Relaxed structures: MnCoPtGa

The outermost plane of Co on both faces of a (110) film of MnCoPtGa was replaced by Fe, Ni or Ir. The film has 16 atoms in its cell. They relaxed, at the in-plane lattice that an earlier step gave it.

A (110) film of MnCoPtGa, about 8 Å thick, spin-polarized, relaxed in PBEsol:
16
Lattice="5.9238 0 0 0 4.1888 0 0 0 19.2832" pbc="T T F"
Mn 3.003 2.094 6.416
Ga 5.886 2.094 6.362
Pt 1.432 0 6.592
Co 4.52 0 6.692
Ga 2.951 0 8.613
Mn 5.914 0 8.638
Co 1.47 2.094 8.566
Pt 4.443 2.094 8.579
Mn 2.952 2.094 10.645
Pt 1.481 0 10.704
Co 4.432 0 10.717
Ga 5.913 2.094 10.67
Co 1.558 2.094 12.591
Pt 4.394 2.094 12.691
Mn 0.041 0 12.868
Ga 2.924 0 12.921

A (110) film of MnCoPtGa, about 8 Å thick, spin-polarized, relaxed in r2SCAN:
16
Lattice="5.9238 0 0 0 4.1888 0 0 0 19.2832" pbc="T T F"
Mn 3.006 2.094 6.34
Ga 5.887 2.094 6.34
Pt 1.431 0 6.51
Co 4.517 0 6.553
Co 1.474 2.094 8.539
Ga 2.956 0 8.573
Mn 5.914 0 8.617
Pt 4.433 2.094 8.573
Pt 1.471 0 10.71
Co 4.436 0 10.744
Mn 2.952 2.094 10.666
Ga 5.918 2.094 10.71
Co 1.555 2.094 12.73
Pt 4.393 2.094 12.774
Mn 0.044 0 12.943
Ga 2.925 0 12.943

A (110) film of MnCoPtGa, about 8 Å thick, with Fe for the outermost Co, spin-polarized, relaxed in PBEsol:
16
Lattice="5.9238 0 0 0 4.1888 0 0 0 19.5584" pbc="T T F"
Ga 0.001 2.094 6.486
Mn 2.964 2.094 6.538
Pt 1.448 0 6.74
Fe 4.54 0 6.76
Co 1.471 2.094 8.702
Pt 4.426 2.094 8.68
Ga 2.934 0 8.79
Mn 5.912 0 8.787
Mn 2.95 2.094 10.771
Ga 5.896 2.094 10.769
Pt 1.464 0 10.879
Co 4.433 0 10.857
Fe 1.578 2.094 12.798
Pt 4.41 2.094 12.819
Mn 0.002 0 13.02
Ga 2.963 0 13.072

A (110) film of MnCoPtGa, about 8 Å thick, with Fe for the outermost Co, spin-polarized, relaxed in r2SCAN:
16
Lattice="5.9238 0 0 0 4.1888 0 0 0 19.5584" pbc="T T F"
Ga 0.048 2.094 6.379
Mn 2.913 2.094 6.404
Pt 1.444 0 6.673
Fe 4.576 0 6.688
Pt 4.417 2.094 8.586
Co 1.457 2.094 8.666
Mn 0.011 0 8.817
Ga 2.904 0 8.795
Mn 2.973 2.094 10.742
Ga 5.866 2.094 10.763
Co 4.419 0 10.893
Pt 1.455 0 10.972
Fe 1.614 2.094 12.871
Pt 4.406 2.094 12.885
Ga 3.01 0 13.179
Mn 5.875 0 13.155

A (110) film of MnCoPtGa, about 8 Å thick, with Ni for the outermost Co, spin-polarized, relaxed in PBEsol:
16
Lattice="5.9238 0 0 0 4.1888 0 0 0 19.5584" pbc="T T F"
Ga 5.892 2.094 6.474
Mn 2.969 2.094 6.551
Pt 1.405 0 6.718
Ni 4.53 0 6.833
Ga 2.945 0 8.74
Co 1.478 2.094 8.714
Pt 4.458 2.094 8.693
Mn 0.019 0 8.798
Co 4.44 0 10.844
Mn 2.981 2.094 10.76
Ga 5.906 2.094 10.818
Pt 1.496 0 10.866
Ni 1.568 2.094 12.726
Pt 4.366 2.094 12.841
Mn 0.007 0 13.008
Ga 2.93 0 13.084

A (110) film of MnCoPtGa, about 8 Å thick, with Ni for the outermost Co, spin-polarized, relaxed in r2SCAN:
16
Lattice="5.9238 0 0 0 4.1888 0 0 0 19.5584" pbc="T T F"
Mn 3.001 2.094 6.442
Ga 5.866 2.094 6.411
Pt 1.392 0 6.654
Ni 4.542 0 6.777
Ga 2.946 0 8.713
Co 1.478 2.094 8.665
Pt 4.452 2.094 8.668
Mn 0.018 0 8.796
Mn 2.98 2.094 10.762
Ga 5.907 2.094 10.845
Pt 1.49 0 10.891
Co 4.44 0 10.893
Ni 1.58 2.094 12.782
Pt 4.354 2.094 12.905
Mn 0.039 0 13.116
Ga 2.904 0 13.148

A (110) film of MnCoPtGa, about 8 Å thick, with Ir for the outermost Co, spin-polarized, relaxed in PBEsol:
16
Lattice="5.9238 0 0 0 4.1888 0 0 0 19.5584" pbc="T T F"
Ga 5.919 2.094 6.36
Mn 2.977 2.094 6.468
Pt 1.452 0 6.712
Ir 4.5 0 6.728
Co 1.469 2.094 8.7
Pt 4.437 2.094 8.696
Mn 0.011 0 8.79
Ga 2.931 0 8.777
Mn 2.973 2.094 10.769
Ga 5.893 2.094 10.781
Pt 1.475 0 10.862
Co 4.431 0 10.859
Ir 1.538 2.094 12.83
Pt 4.414 2.094 12.847
Mn 0.015 0 13.09
Ga 2.957 0 13.198

A (110) film of MnCoPtGa, about 8 Å thick, with Ir for the outermost Co, spin-polarized, relaxed in r2SCAN:
16
Lattice="5.9238 0 0 0 4.1888 0 0 0 19.5584" pbc="T T F"
Mn 2.987 2.094 6.345
Ga 5.899 2.094 6.35
Pt 1.443 0 6.635
Ir 4.498 0 6.67
Ga 2.942 0 8.732
Co 1.479 2.094 8.658
Pt 4.435 2.094 8.695
Mn 0.013 0 8.775
Mn 2.974 2.094 10.784
Ga 5.904 2.094 10.826
Pt 1.473 0 10.863
Co 4.441 0 10.901
Ir 1.536 2.094 12.888
Pt 4.405 2.094 12.923
Mn 0.025 0 13.214
Ga 2.937 0 13.208
